Monoclinic CrNbN2 from first principles

CrNbN2 was modelled from CrWN2 (R3m) by replacing W by Nb.

Method
We optimised the atoms and lattice with plane-wave PBEsol in VASP, keeping the symmetry. We then ran r2SCAN (GPAW) and OFR2 (VASP) on the result. For comparison we relaxed it with the machine-learned potential MACE-MPA-0.

Computing times, on virtual CPUs of a shared Intel Xeon server
Method | k-points | One run
PBEsol (VASP) | 13×8×7 | not given
r2SCAN (GPAW) | 13×8×7 | 11 min on 8 CPUs
OFR2 (VASP) | 13×8×7 | not given
HSE06 (VASP) | 7×5×4 | not given
MACE-MPA-0 | n/a | under 1 s on 1 CPU
PBEsol+DMFT (w2dynamics) | 16×16×8 | not given
One run is the wall time to compute the 8-atom cell from scratch, at fixed geometry with those k-points, plus any analysis of its bands, orbitals and charges, which differs between methods. DMFT's k-points and times are for primitive cells, which can have fewer atoms, and one run covers its bands and all the iterations of its loop.

The relaxed crystal lies within 0.1 Å of the higher symmetry R3m. In a test of crystals so near a higher symmetry, about one in twenty had stopped over 1 meV per atom short of its minimum. OFR2 is an orbital-free form of r2SCAN, made for metals, which takes the density's Laplacian in place of the kinetic energy density. The density of states is a broadened average over interpolated bands, and can be 20% or more from the value at the Fermi level itself. Bulk CrNbN2 was computed with one antiparallel order, which can lower its symmetry. At its relaxed geometry under PBEsol, the parallel order ends about 185 meV per magnetic atom higher, and no other order was tried.

Structure
{"space_group": "Cm (No. 8)", "abc_angstrom": [5.004, 2.953, 5.424], "angles": [90, 107.33, 90], "sites": [["N", "2a", 0.4132, 0, 0.2338], ["N", "2a", 0.5879, 0, 0.7692], ["Cr", "2a", 0.0002, 0, 0.993], ["Nb", "2a", 0.1652, 0, 0.5034]]}

Properties
Property | Method and value
Formation energy (eV/atom) | PBEsol gives −0.982, MACE-MPA-0 gives −0.730
Volume per atom (Å³) | PBEsol gives 9.56, MACE-MPA-0 gives 9.81
Bulk modulus (GPa) | MACE-MPA-0 gives 255
Density of states within 0.4 eV of E_F (states/eV per atom) | PBEsol gives 0.32, r2SCAN gives 0.12, OFR2 gives 0.19

It has no band gap in PBEsol, and the states at the Fermi level are mainly Cr d and Nb d. Dynamical mean-field theory (PBEsol+DMFT in w2dynamics; U = 5.7 eV and J = 0.7 eV on Cr d; U = 3.1 eV and J = 0.48 eV on Nb d; a static U of 6 eV on N p) describes the paramagnet at 600 K. Such results depend on U and J, and some true Mott insulators stay metals. The paramagnet is a bad metal, in which d electrons of Cr scatter too strongly to form quasiparticles, so it has no mass enhancement. It has unscreened d moments of up to 2.6 μB.

Stability
At 0 K, MACE-MPA-0 finds no imaginary vibration in a supercell of 64 atoms.